Relaxed structures: NiGa2S4

One point defect at a time was put into a sheet of NiGa2S4: Ga vacancy; Ni vacancy. The perfect cell has 28 atoms. Its lattice was held, and the atoms relaxed.

A sheet of NiGa2S4, spin-polarized, relaxed in r2SCAN (VASP):
28
Lattice="-7.2516 0 0 3.6258 -6.2801 0 0 0 21.897" pbc="T T F"
S -3.626 -4.187 6.53
S 0 -4.187 6.53
S -5.439 -1.047 6.53
S -1.813 -1.047 6.53
Ga -1.813 -5.233 7.557
Ga 1.813 -5.233 7.557
Ga -3.626 -2.093 7.557
Ga 0 -2.093 7.557
S -1.813 -5.233 9.753
S 1.813 -5.233 9.753
S -3.626 -2.093 9.753
S 0 -2.093 9.753
Ni -1.813 -3.14 10.949
Ni 1.813 -3.14 10.949
Ni -3.626 0 10.949
Ni 0 0 10.949
S -3.626 -4.187 12.144
S 0 -4.187 12.144
S -5.439 -1.047 12.144
S -1.813 -1.047 12.144
Ga -3.626 -4.187 14.34
Ga 0 -4.187 14.34
Ga -5.439 -1.047 14.34
Ga -1.813 -1.047 14.34
S -1.813 -5.233 15.367
S 1.813 -5.233 15.367
S -3.626 -2.093 15.367
S 0 -2.093 15.367

A neutral Ga vacancy in a sheet of NiGa2S4, 28-atom cell, spin-polarized, relaxed in r2SCAN (VASP):
27
Lattice="-7.2516 0 0 3.6258 -6.2801 0 0 0 21.897" pbc="T T F"
S -1.813 -1.047 6.55
S -3.626 -4.186 6.57
S 0.001 -4.186 6.57
S -5.439 -1.047 6.57
Ga -1.813 -5.233 7.6
Ga 1.813 -5.241 7.592
Ga -3.619 -2.089 7.592
Ga -0.007 -2.089 7.592
S -1.813 -5.233 9.805
S 1.813 -5.242 9.806
S -3.618 -2.089 9.806
S -0.008 -2.089 9.806
Ni -1.813 -3.097 10.996
Ni 1.813 -3.14 11.01
Ni -3.589 -0.021 10.996
Ni -0.037 -0.021 10.996
S -3.61 -4.196 12.116
S -0.016 -4.196 12.116
S -5.439 -1.028 12.116
S -1.813 -1.047 12.198
Ga -3.692 -4.148 14.444
Ga 0.066 -4.148 14.444
Ga -5.439 -1.123 14.444
S 1.813 -5.386 15.063
S -3.494 -2.017 15.063
S -0.132 -2.017 15.063
S -1.813 -5.233 15.276

A neutral Ni vacancy in a sheet of NiGa2S4, 28-atom cell, spin-polarized, relaxed in r2SCAN (VASP):
27
Lattice="-7.2516 0 0 3.6258 -6.2801 0 0 0 21.897" pbc="T T F"
S 0 -4.187 6.451
S -3.626 -4.201 6.589
S -5.451 -1.04 6.589
S -1.801 -1.04 6.589
Ga -3.626 -2.093 7.544
Ga -1.762 -5.204 7.594
Ga 1.762 -5.204 7.594
Ga 0 -2.152 7.594
S -1.788 -5.219 9.793
S 1.788 -5.219 9.793
S -3.626 -2.093 9.763
S 0 -2.122 9.793
Ni -1.813 -3.14 10.949
Ni 1.813 -3.14 10.949
Ni -3.626 0 10.949
S -3.626 -4.159 12.104
S 0 -4.187 12.134
S -5.414 -1.061 12.104
S -1.837 -1.061 12.104
Ga -3.626 -4.128 14.303
Ga -5.387 -1.076 14.303
Ga -1.864 -1.076 14.303
Ga 0 -4.187 14.353
S -1.825 -5.24 15.308
S 1.825 -5.24 15.308
S 0 -2.079 15.308
S -3.626 -2.093 15.446
